Relaxed structures: SrF2

Shear strain was applied to SrF2 between [001] and [010]. The strain is the decrease of the right angle between them, in hundredths of a radian. Only the atoms relaxed in the strained cells.

SrF2 (Pnma), relaxed in revPBE+D3(BJ) (SIESTA):
{"group": "Pnma", "cell": {"a": 6.362, "b": 3.846, "c": 7.515}, "sites": [["F", "4c", 0.023, 0.75, 0.667], ["F", "4c", 0.143, 0.75, 0.0733], ["Sr", "4c", 0.249, 0.25, 0.8884]]}

SrF2 (Pnma), +1.2% shear strain between [001] and [010], relaxed in PBE (VASP):
{"group": "P2_1/c", "cell": {"a": 3.853, "b": 6.383, "c": 8.401, "beta": 116.61}, "sites": [["F", "4e", 0.1743, 0.6419, 0.4256], ["F", "4e", 0.4105, 0.0206, 0.664], ["Sr", "4e", 0.1456, 0.2495, 0.89]]}

SrF2 (Pnma), +1.2% shear strain between [001] and [010], relaxed in revPBE+D3(BJ) (SIESTA):
{"group": "P2_1/c", "cell": {"a": 3.846, "b": 6.362, "c": 8.401, "beta": 116.56}, "sites": [["F", "4e", 0.1756, 0.6431, 0.4267], ["F", "4e", 0.4135, 0.0229, 0.667], ["Sr", "4e", 0.1437, 0.249, 0.8884]]}

SrF2 (Pnma), +2.4% shear strain between [001] and [010], relaxed in PBE (VASP):
{"group": "P2_1/c", "cell": {"a": 3.853, "b": 6.383, "c": 8.36, "beta": 116.06}, "sites": [["F", "4e", 0.1731, 0.6419, 0.4257], ["F", "4e", 0.4069, 0.0207, 0.664], ["Sr", "4e", 0.1511, 0.2494, 0.8899]]}

SrF2 (Pnma), +2.4% shear strain between [001] and [010], relaxed in revPBE+D3(BJ) (SIESTA):
{"group": "P2_1/c", "cell": {"a": 3.847, "b": 6.362, "c": 8.36, "beta": 116.01}, "sites": [["F", "4e", 0.1746, 0.6432, 0.4267], ["F", "4e", 0.4106, 0.0229, 0.6669], ["Sr", "4e", 0.1487, 0.249, 0.8884]]}

SrF2 (Pnma), +3.6% shear strain between [001] and [010], relaxed in PBE (VASP):
{"group": "P2_1/c", "cell": {"a": 3.853, "b": 6.383, "c": 8.319, "beta": 115.51}, "sites": [["F", "4e", 0.172, 0.642, 0.4258], ["F", "4e", 0.4034, 0.0208, 0.6639], ["Sr", "4e", 0.1563, 0.2494, 0.8897]]}

SrF2 (Pnma), +3.6% shear strain between [001] and [010], relaxed in revPBE+D3(BJ) (SIESTA):
{"group": "P2_1/c", "cell": {"a": 3.847, "b": 6.362, "c": 8.319, "beta": 115.46}, "sites": [["F", "4e", 0.1737, 0.6433, 0.4267], ["F", "4e", 0.4071, 0.0228, 0.6667], ["Sr", "4e", 0.1537, 0.2491, 0.8883]]}
